Relaxed structures: Hf2PSe2

In Hf2PSe2, a fraction x of the Se atoms was replaced by S. Every composition used one cell of 15 atoms with 6 of these sites, and the atoms and the lattice relaxed.

Hf2PSe2 (C2/m), relaxed in r2SCAN+D3(BJ) (VASP):
{"group": "C2/m", "cell": {"a": 6.388, "b": 3.689, "c": 9.447, "beta": 103.03}, "sites": [["Hf", "4i", 0.1124, 0.5, 0.8371], ["P", "2a", 0, 0, 0], ["Se", "4i", 0.2216, 0, 0.6648]]}

Hf2PSe2 (C2/m), relaxed in rev-vdW-DF2 (VASP):
{"group": "C2/m", "cell": {"a": 6.393, "b": 3.692, "c": 9.426, "beta": 103.06}, "sites": [["Hf", "4i", 0.1123, 0.5, 0.8366], ["P", "2a", 0, 0, 0], ["Se", "4i", 0.2203, 0, 0.6609]]}

Hf6P3Se4S2 (C2/m), relaxed in rev-vdW-DF2 (VASP):
{"group": "C2/m", "cell": {"a": 6.355, "b": 11.011, "c": 9.342, "beta": 102.77}, "sites": [["Hf", "4i", 0.1091, 0.5, 0.8341], ["Hf", "8j", 0.1144, 0.1649, 0.8333], ["P", "2a", 0, 0, 0], ["P", "4g", 0, 0.332, 0], ["S", "4i", 0.228, 0, 0.6752], ["Se", "8j", 0.2216, 0.3338, 0.6564]]}

Hf2PSeS (P1), relaxed in rev-vdW-DF2 (VASP):
15
Lattice="-0.0006 6.3379 0.0098 5.489 -3.1695 -0.0208 -1.8033 -1.0701 -9.0558" pbc="T T T"
P 3.686 -4.231 -9.066
P 1.856 -1.063 -9.056
P 0.026 2.082 -9.046
Hf 3.67 -2.117 -7.533
Hf 1.88 1.052 -7.525
Hf 0.03 4.185 -7.521
S 3.694 -0.017 -6.092
S 1.862 3.153 -6.082
Se 0.038 -0.023 -5.913
Se -0.01 2.123 -3.125
Se 3.649 2.116 -3.136
S 1.822 -1.056 -2.963
Hf 3.637 -2.1 -1.524
Hf 1.825 1.035 -1.519
Hf 0.014 4.239 -1.501

Hf6P3SeS5 (Cm), relaxed in rev-vdW-DF2 (VASP):
{"group": "Cm", "cell": {"a": 6.302, "b": 10.916, "c": 9.176, "beta": 103.24}, "sites": [["Hf", "2a", 0.2201, 0.5, 0.1708], ["Hf", "2a", 0.4419, 0.5, 0.8255], ["Hf", "4b", 0.2253, 0.1685, 0.1708], ["Hf", "4b", 0.4422, 0.1666, 0.8267], ["P", "2a", 0.3315, 0, 0.9988], ["P", "4b", 0.3336, 0.3341, 0.9988], ["S", "2a", 0.0549, 0.5, 0.6651], ["S", "4b", 0.055, 0.1671, 0.665], ["S", "4b", 0.1109, 0.3334, 0.3328], ["Se", "2a", 0.1173, 0, 0.3516]]}

Hf2PS2 (C2/m), relaxed in r2SCAN+D3(BJ) (VASP):
{"group": "C2/m", "cell": {"a": 6.279, "b": 3.626, "c": 9.116, "beta": 103.28}, "sites": [["Hf", "4i", 0.1087, 0.5, 0.8262], ["P", "2a", 0, 0, 0], ["S", "4i", 0.2219, 0, 0.6658]]}

Hf2PS2 (C2/m), relaxed in rev-vdW-DF2 (VASP):
{"group": "C2/m", "cell": {"a": 6.284, "b": 3.629, "c": 9.102, "beta": 103.31}, "sites": [["Hf", "4i", 0.1085, 0.5, 0.8255], ["P", "2a", 0, 0, 0], ["S", "4i", 0.2208, 0, 0.6625]]}
